Relaxed structures: FeIr4Al3

In FeIr4Al3, every Al atom was replaced by Mg, Cd or In. Each began in the structure of FeIr4Al3, and the atoms and the lattice relaxed within its symmetry.

FeIr4Al3 (P4/mmm), spin-polarized, relaxed in PBEsol (our DFT code):
{"group": "P4/mmm", "cell": {"a": 4.224, "c": 5.971}, "sites": [["Al", "1b", 0, 0, 0.5], ["Al", "1c", 0.5, 0.5, 0], ["Al", "1d", 0.5, 0.5, 0.5], ["Fe", "1a", 0, 0, 0], ["Ir", "4i", 0, 0.5, 0.2507]]}

FeIr4Al3 (P4/mmm), spin-polarized, relaxed in LDA (VASP):
{"group": "P4/mmm", "cell": {"a": 4.2, "c": 5.95}, "sites": [["Al", "1b", 0, 0, 0.5], ["Al", "1c", 0.5, 0.5, 0], ["Al", "1d", 0.5, 0.5, 0.5], ["Fe", "1a", 0, 0, 0], ["Ir", "4i", 0, 0.5, 0.2504]]}

FeIr4Al3 (P4/mmm), spin-polarized, relaxed in r2SCAN+rVV10 (our DFT code):
{"group": "P4/mmm", "cell": {"a": 4.234, "c": 5.965}, "sites": [["Al", "1b", 0, 0, 0.5], ["Al", "1c", 0.5, 0.5, 0], ["Al", "1d", 0.5, 0.5, 0.5], ["Fe", "1a", 0, 0, 0], ["Ir", "4i", 0, 0.5, 0.251]]}

FeIr4Al3 (P4/mmm), spin-polarized, relaxed in HSE06 (our DFT code):
{"group": "P4/mmm", "cell": {"a": 4.238, "c": 5.97}, "sites": [["Al", "1b", 0, 0, 0.5], ["Al", "1c", 0.5, 0.5, 0], ["Al", "1d", 0.5, 0.5, 0.5], ["Fe", "1a", 0, 0, 0], ["Ir", "4i", 0, 0.5, 0.2513]]}

FeIr4Mg3 (P4/mmm), spin-polarized, relaxed in PBEsol (our DFT code):
{"group": "P4/mmm", "cell": {"a": 4.279, "c": 6.149}, "sites": [["Fe", "1a", 0, 0, 0], ["Ir", "4i", 0, 0.5, 0.2371], ["Mg", "1b", 0, 0, 0.5], ["Mg", "1c", 0.5, 0.5, 0], ["Mg", "1d", 0.5, 0.5, 0.5]]}

FeIr4Mg3 (P4/mmm), spin-polarized, relaxed in LDA (VASP):
{"group": "P4/mmm", "cell": {"a": 4.25, "c": 6.101}, "sites": [["Fe", "1a", 0, 0, 0], ["Ir", "4i", 0, 0.5, 0.2374], ["Mg", "1b", 0, 0, 0.5], ["Mg", "1c", 0.5, 0.5, 0], ["Mg", "1d", 0.5, 0.5, 0.5]]}

FeIr4Mg3 (P4/mmm), spin-polarized, relaxed in r2SCAN+rVV10 (our DFT code):
{"group": "P4/mmm", "cell": {"a": 4.304, "c": 6.116}, "sites": [["Fe", "1a", 0, 0, 0], ["Ir", "4i", 0, 0.5, 0.2404], ["Mg", "1b", 0, 0, 0.5], ["Mg", "1c", 0.5, 0.5, 0], ["Mg", "1d", 0.5, 0.5, 0.5]]}

FeIr4Mg3 (P4/mmm), spin-polarized, relaxed in HSE06 (our DFT code):
{"group": "P4/mmm", "cell": {"a": 4.324, "c": 6.118}, "sites": [["Fe", "1a", 0, 0, 0], ["Ir", "4i", 0, 0.5, 0.2423], ["Mg", "1b", 0, 0, 0.5], ["Mg", "1c", 0.5, 0.5, 0], ["Mg", "1d", 0.5, 0.5, 0.5]]}

FeIr4Cd3 (P4/mmm), spin-polarized, unstable to distortion according to a learned potential, relaxed in PBEsol (our DFT code):
{"group": "P4/mmm", "cell": {"a": 4.369, "c": 6.459}, "sites": [["Cd", "1b", 0, 0, 0.5], ["Cd", "1c", 0.5, 0.5, 0], ["Cd", "1d", 0.5, 0.5, 0.5], ["Fe", "1a", 0, 0, 0], ["Ir", "4i", 0, 0.5, 0.233]]}

FeIr4Cd3 (P4/mmm), spin-polarized, unstable to distortion according to a learned potential, relaxed in r2SCAN-L (VASP):
{"group": "P4/mmm", "cell": {"a": 4.458, "c": 6.495}, "sites": [["Cd", "1b", 0, 0, 0.5], ["Cd", "1c", 0.5, 0.5, 0], ["Cd", "1d", 0.5, 0.5, 0.5], ["Fe", "1a", 0, 0, 0], ["Ir", "4i", 0, 0.5, 0.2332]]}

FeIr4Cd3 (P4/mmm), spin-polarized, unstable to distortion according to a learned potential, relaxed in r2SCAN+rVV10 (our DFT code):
{"group": "P4/mmm", "cell": {"a": 4.409, "c": 6.396}, "sites": [["Cd", "1b", 0, 0, 0.5], ["Cd", "1c", 0.5, 0.5, 0], ["Cd", "1d", 0.5, 0.5, 0.5], ["Fe", "1a", 0, 0, 0], ["Ir", "4i", 0, 0.5, 0.2348]]}

FeIr4Cd3 (P4/mmm), spin-polarized, unstable to distortion according to a learned potential, relaxed in HSE06 (our DFT code):
{"group": "P4/mmm", "cell": {"a": 4.434, "c": 6.399}, "sites": [["Cd", "1b", 0, 0, 0.5], ["Cd", "1c", 0.5, 0.5, 0], ["Cd", "1d", 0.5, 0.5, 0.5], ["Fe", "1a", 0, 0, 0], ["Ir", "4i", 0, 0.5, 0.2348]]}

FeIr4In3 (P4/mmm), spin-polarized, relaxed in PBEsol (our DFT code):
{"group": "P4/mmm", "cell": {"a": 4.214, "c": 7.084}, "sites": [["Fe", "1a", 0, 0, 0], ["In", "1b", 0, 0, 0.5], ["In", "1c", 0.5, 0.5, 0], ["In", "1d", 0.5, 0.5, 0.5], ["Ir", "4i", 0, 0.5, 0.2373]]}

FeIr4In3 (P4/mmm), spin-polarized, relaxed in LDA (VASP):
{"group": "P4/mmm", "cell": {"a": 4.188, "c": 7.045}, "sites": [["Fe", "1a", 0, 0, 0], ["In", "1b", 0, 0, 0.5], ["In", "1c", 0.5, 0.5, 0], ["In", "1d", 0.5, 0.5, 0.5], ["Ir", "4i", 0, 0.5, 0.2372]]}

FeIr4In3 (P4/mmm), spin-polarized, relaxed in r2SCAN-L (VASP):
{"group": "P4/mmm", "cell": {"a": 4.285, "c": 7.095}, "sites": [["Fe", "1a", 0, 0, 0], ["In", "1b", 0, 0, 0.5], ["In", "1c", 0.5, 0.5, 0], ["In", "1d", 0.5, 0.5, 0.5], ["Ir", "4i", 0, 0.5, 0.2378]]}

FeIr4In3 (P4/mmm), spin-polarized, relaxed in r2SCAN+rVV10 (our DFT code):
{"group": "P4/mmm", "cell": {"a": 4.259, "c": 6.97}, "sites": [["Fe", "1a", 0, 0, 0], ["In", "1b", 0, 0, 0.5], ["In", "1c", 0.5, 0.5, 0], ["In", "1d", 0.5, 0.5, 0.5], ["Ir", "4i", 0, 0.5, 0.2378]]}

FeIr4In3 (P4/mmm), spin-polarized, relaxed in HSE06 (our DFT code):
{"group": "P4/mmm", "cell": {"a": 4.286, "c": 6.933}, "sites": [["Fe", "1a", 0, 0, 0], ["In", "1b", 0, 0, 0.5], ["In", "1c", 0.5, 0.5, 0], ["In", "1d", 0.5, 0.5, 0.5], ["Ir", "4i", 0, 0.5, 0.2386]]}

FeIr4In3 (P4/mmm), held on the lattice of FeIr4Al3, spin-polarized, relaxed in r2SCAN (our DFT code):
{"group": "P4/mmm", "cell": {"a": 4.245, "c": 5.98}, "sites": [["Fe", "1a", 0, 0, 0], ["In", "1b", 0, 0, 0.5], ["In", "1c", 0.5, 0.5, 0], ["In", "1d", 0.5, 0.5, 0.5], ["Ir", "4i", 0, 0.5, 0.2414]]}

FeIr4In3 (P4/mmm), held on the lattice of FeIr4Al3, spin-polarized, relaxed in PBEsol (our DFT code):
{"group": "P4/mmm", "cell": {"a": 4.224, "c": 5.971}, "sites": [["Fe", "1a", 0, 0, 0], ["In", "1b", 0, 0, 0.5], ["In", "1c", 0.5, 0.5, 0], ["In", "1d", 0.5, 0.5, 0.5], ["Ir", "4i", 0, 0.5, 0.2406]]}

FeIr4In3 (P4/mmm), held on the lattice of FeIr4Al3, spin-polarized, relaxed in LDA (VASP):
{"group": "P4/mmm", "cell": {"a": 4.2, "c": 5.95}, "sites": [["Fe", "1a", 0, 0, 0], ["In", "1b", 0, 0, 0.5], ["In", "1c", 0.5, 0.5, 0], ["In", "1d", 0.5, 0.5, 0.5], ["Ir", "4i", 0, 0.5, 0.2408]]}

FeIr4In3 (P4/mmm), held on the lattice of FeIr4Al3, spin-polarized, relaxed in r2SCAN-L (VASP):
{"group": "P4/mmm", "cell": {"a": 4.266, "c": 5.993}, "sites": [["Fe", "1a", 0, 0, 0], ["In", "1b", 0, 0, 0.5], ["In", "1c", 0.5, 0.5, 0], ["In", "1d", 0.5, 0.5, 0.5], ["Ir", "4i", 0, 0.5, 0.241]]}

FeIr4In3 (P4/mmm), held on the lattice of FeIr4Al3, spin-polarized, relaxed in r2SCAN+rVV10 (our DFT code):
{"group": "P4/mmm", "cell": {"a": 4.234, "c": 5.964}, "sites": [["Fe", "1a", 0, 0, 0], ["In", "1b", 0, 0, 0.5], ["In", "1c", 0.5, 0.5, 0], ["In", "1d", 0.5, 0.5, 0.5], ["Ir", "4i", 0, 0.5, 0.2414]]}

FeIr4In3 (P4/mmm), held on the lattice of FeIr4Al3, spin-polarized, relaxed in HSE06 (our DFT code):
{"group": "P4/mmm", "cell": {"a": 4.239, "c": 5.969}, "sites": [["Fe", "1a", 0, 0, 0], ["In", "1b", 0, 0, 0.5], ["In", "1c", 0.5, 0.5, 0], ["In", "1d", 0.5, 0.5, 0.5], ["Ir", "4i", 0, 0.5, 0.2417]]}
